Relaxed structures: IrPt2Ni9

In IrPt2Ni9, one Ir atom in 4 was replaced by Co or Au. All runs used one cell of 48 atoms, in which the atoms and the lattice relaxed.

IrPt2Ni9 (P4/mmm), spin-polarized, relaxed in PBEsol:
{"group": "P4/mmm", "cell": {"a": 3.591, "c": 10.757}, "sites": [["Ir", "1c", 0.5, 0.5, 0], ["Ni", "1a", 0, 0, 0], ["Ni", "2e", 0, 0.5, 0.5], ["Ni", "2g", 0, 0, 0.3323], ["Ni", "4i", 0, 0.5, 0.1636], ["Pt", "2h", 0.5, 0.5, 0.3329]]}

IrPt2Ni9 (P4/mmm), spin-polarized, relaxed in r2SCAN (doubtful):
{"group": "P4/mmm", "cell": {"a": 3.614, "c": 10.864}, "sites": [["Ir", "1c", 0.5, 0.5, 0], ["Ni", "1a", 0, 0, 0], ["Ni", "2e", 0, 0.5, 0.5], ["Ni", "2g", 0, 0, 0.3297], ["Ni", "4i", 0, 0.5, 0.1637], ["Pt", "2h", 0.5, 0.5, 0.3341]]}

Co substituting for Ir in IrPt2Ni9 (P4/mmm), 1 in 4, spin-polarized, relaxed in PBEsol:
{"group": "I4/mmm", "cell": {"a": 7.169, "c": 21.479}, "sites": [["Co", "2a", 0, 0, 0], ["Ir", "2b", 0, 0, 0.5], ["Ir", "4c", 0, 0.5, 0], ["Ni", "8h", 0.2473, 0.2473, 0], ["Ni", "16m", 0.2497, 0.2497, 0.1654], ["Ni", "16n", 0, 0.246, 0.0806], ["Ni", "16n", 0, 0.2504, 0.25], ["Ni", "16n", 0, 0.2507, 0.4185], ["Pt", "4e", 0, 0, 0.1665], ["Pt", "4e", 0, 0, 0.3336], ["Pt", "8g", 0, 0.5, 0.166]]}

Co substituting for Ir in IrPt2Ni9 (P4/mmm), 1 in 4, spin-polarized, relaxed in r2SCAN (doubtful):
{"group": "I4/mmm", "cell": {"a": 7.211, "c": 21.682}, "sites": [["Co", "2a", 0, 0, 0], ["Ir", "2b", 0, 0, 0.5], ["Ir", "4c", 0, 0.5, 0], ["Ni", "8h", 0.2484, 0.2484, 0], ["Ni", "16m", 0.25, 0.25, 0.3356], ["Ni", "16n", 0, 0.2467, 0.0805], ["Ni", "16n", 0, 0.2499, 0.2497], ["Ni", "16n", 0, 0.2506, 0.4184], ["Pt", "4e", 0, 0, 0.1659], ["Pt", "4e", 0, 0, 0.3332], ["Pt", "8g", 0, 0.5, 0.1668]]}

Au substituting for Ir in IrPt2Ni9 (P4/mmm), 1 in 4, spin-polarized, relaxed in PBEsol:
{"group": "I4/mmm", "cell": {"a": 7.194, "c": 21.563}, "sites": [["Au", "2a", 0, 0, 0], ["Ir", "2b", 0, 0, 0.5], ["Ir", "4c", 0, 0.5, 0], ["Ni", "8h", 0.2461, 0.2461, 0.5], ["Ni", "16m", 0.2498, 0.2498, 0.3337], ["Ni", "16n", 0, 0.2496, 0.2498], ["Ni", "16n", 0, 0.2502, 0.4179], ["Ni", "16n", 0, 0.2544, 0.0834], ["Pt", "4e", 0, 0, 0.1661], ["Pt", "4e", 0, 0, 0.3334], ["Pt", "8g", 0, 0.5, 0.1672]]}

Au substituting for Ir in IrPt2Ni9 (P4/mmm), 1 in 4, spin-polarized, relaxed in r2SCAN (doubtful):
{"group": "I4/mmm", "cell": {"a": 7.24, "c": 21.744}, "sites": [["Au", "2b", 0, 0, 0.5], ["Ir", "2a", 0, 0, 0], ["Ir", "4c", 0, 0.5, 0], ["Ni", "8h", 0.2454, 0.2454, 0], ["Ni", "16m", 0.2497, 0.2497, 0.1655], ["Ni", "16n", 0, 0.2498, 0.2502], ["Ni", "16n", 0, 0.2501, 0.082], ["Ni", "16n", 0, 0.2544, 0.4167], ["Pt", "4e", 0, 0, 0.167], ["Pt", "4e", 0, 0, 0.3336], ["Pt", "8g", 0, 0.5, 0.1673]]}
